Relaxed structures: SrCo2Ga2

The outermost plane of Ga on both faces of a (100) film of SrCo2Ga2 was replaced by Al, Cd or Sn. The film has 25 atoms in its cell. They relaxed, at the in-plane lattice that an earlier step gave it.

A (100) film of SrCo2Ga2, about 10 Å thick, spin-polarized, relaxed in PBEsol:
25
Lattice="4.164 0 0 0 9.7234 0 0 0 21.3295" pbc="T T F"
Ga 0 5.317 6.07
Sr 2.082 2.413 6.408
Ga 2.082 8.099 6.557
Co 2.082 5.744 6.791
Co 0 9.505 7.216
Co 0 3.934 8.165
Co 2.082 0.012 8.365
Ga 0 1.571 8.654
Sr 0 7.206 8.737
Ga 2.082 4.712 8.817
Co 0 0.166 10.665
Sr 2.082 2.313 10.665
Ga 0 4.708 10.665
Co 2.082 6.147 10.665
Ga 2.082 8.714 10.665
Ga 2.082 4.712 12.513
Sr 0 7.206 12.592
Ga 0 1.571 12.676
Co 2.082 0.012 12.964
Co 0 3.934 13.165
Co 0 9.505 14.113
Co 2.082 5.744 14.538
Ga 2.082 8.099 14.772
Sr 2.082 2.413 14.921
Ga 0 5.317 15.259

A (100) film of SrCo2Ga2, about 10 Å thick, with Al for the outermost Ga, spin-polarized, relaxed in PBEsol:
25
Lattice="4.164 0 0 0 9.7234 0 0 0 22.1895" pbc="T T F"
Al 0 5.443 6.47
Sr 2.082 2.438 6.821
Ga 2.082 8.035 6.985
Co 2.082 5.708 7.243
Co 0 9.492 7.643
Co 0 3.964 8.537
Co 2.082 9.722 8.767
Ga 0 1.584 9.059
Sr 0 7.205 9.195
Ga 2.082 4.676 9.261
Co 0 0.177 11.095
Sr 2.082 2.279 11.095
Ga 0 4.692 11.095
Co 2.082 6.124 11.095
Ga 2.082 8.717 11.095
Ga 2.082 4.676 12.928
Sr 0 7.205 12.995
Ga 0 1.584 13.131
Co 2.082 9.722 13.422
Co 0 3.964 13.653
Co 0 9.492 14.546
Co 2.082 5.708 14.946
Ga 2.082 8.035 15.204
Sr 2.082 2.438 15.369
Al 0 5.443 15.719

A (100) film of SrCo2Ga2, about 10 Å thick, with Cd for the outermost Ga, spin-polarized, relaxed in PBEsol:
25
Lattice="4.164 0 0 0 9.7234 0 0 0 22.1895" pbc="T T F"
Cd 0 4.996 6.362
Sr 2.082 2.256 6.88
Ga 2.082 8.41 6.967
Co 2.082 6.088 7.152
Co 0 9.54 7.617
Co 0 3.796 8.791
Co 2.082 0.033 8.948
Ga 2.082 4.8 9.069
Sr 0 7.204 9.084
Ga 0 1.471 9.173
Co 0 0.056 11.095
Sr 2.082 2.422 11.095
Ga 0 4.737 11.095
Co 2.082 6.058 11.095
Ga 2.082 8.612 11.095
Ga 0 1.471 13.016
Ga 2.082 4.8 13.121
Sr 0 7.204 13.106
Co 2.082 0.033 13.241
Co 0 3.796 13.399
Co 0 9.54 14.573
Co 2.082 6.088 15.037
Ga 2.082 8.41 15.222
Sr 2.082 2.256 15.309
Cd 0 4.996 15.828

A (100) film of SrCo2Ga2, about 10 Å thick, with Cd for the outermost Ga, spin-polarized, relaxed in r2SCAN (doubtful):
25
Lattice="4.164 0 0 0 9.7234 0 0 0 22.1895" pbc="T T F"
Cd 0 4.772 6.228
Sr 2.082 2.191 6.66
Co 2.082 6.162 6.823
Ga 2.082 8.583 6.771
Co 0 9.545 7.473
Co 2.082 0.011 8.918
Co 0 3.817 8.853
Ga 2.082 4.839 8.909
Sr 0 7.219 8.997
Ga 0 1.443 9.115
Co 0 0.049 11.095
Sr 2.082 2.475 11.095
Ga 0 4.798 11.095
Co 2.082 6.029 11.095
Ga 2.082 8.559 11.095
Ga 0 1.443 13.075
Sr 0 7.219 13.192
Co 2.082 0.011 13.271
Co 0 3.817 13.337
Ga 2.082 4.839 13.28
Co 0 9.545 14.717
Co 2.082 6.162 15.367
Ga 2.082 8.583 15.419
Sr 2.082 2.191 15.529
Cd 0 4.772 15.962

A (100) film of SrCo2Ga2, about 10 Å thick, with Sn for the outermost Ga, spin-polarized, relaxed in PBEsol:
25
Lattice="4.164 0 0 0 9.7234 0 0 0 22.1895" pbc="T T F"
Sn 0 5.161 6.211
Sr 2.082 2.323 6.798
Ga 2.082 8.169 7.006
Co 2.082 5.806 7.218
Co 0 9.522 7.685
Co 0 3.942 8.603
Co 2.082 0.038 8.84
Ga 0 1.597 9.099
Ga 2.082 4.729 9.235
Sr 0 7.203 9.154
Co 0 0.174 11.095
Sr 2.082 2.335 11.095
Ga 0 4.72 11.095
Co 2.082 6.156 11.095
Ga 2.082 8.712 11.095
Ga 2.082 4.729 12.954
Sr 0 7.203 13.036
Ga 0 1.597 13.091
Co 2.082 0.038 13.349
Co 0 3.942 13.586
Co 0 9.522 14.505
Co 2.082 5.806 14.971
Ga 2.082 8.169 15.184
Sr 2.082 2.323 15.391
Sn 0 5.161 15.978

A (100) film of SrCo2Ga2, about 10 Å thick, with Sn for the outermost Ga, spin-polarized, relaxed in r2SCAN (doubtful):
25
Lattice="4.164 0 0 0 9.7234 0 0 0 22.1895" pbc="T T F"
Sn 0 4.837 6.12
Sr 2.082 2.261 6.528
Ga 2.082 8.314 6.822
Co 2.082 5.882 7.03
Co 0 9.496 7.313
Co 0 3.846 8.567
Co 2.082 0.091 8.713
Ga 0 1.453 8.969
Sr 0 7.274 9.05
Ga 2.082 4.859 9.138
Co 0 0.178 11.095
Sr 2.082 2.421 11.095
Ga 0 4.854 11.095
Co 2.082 6.252 11.095
Ga 2.082 8.744 11.095
Ga 2.082 4.859 13.051
Sr 0 7.274 13.14
Ga 0 1.453 13.22
Co 2.082 0.091 13.477
Co 0 3.846 13.623
Co 0 9.496 14.876
Co 2.082 5.882 15.16
Ga 2.082 8.314 15.368
Sr 2.082 2.261 15.661
Sn 0 4.837 16.07
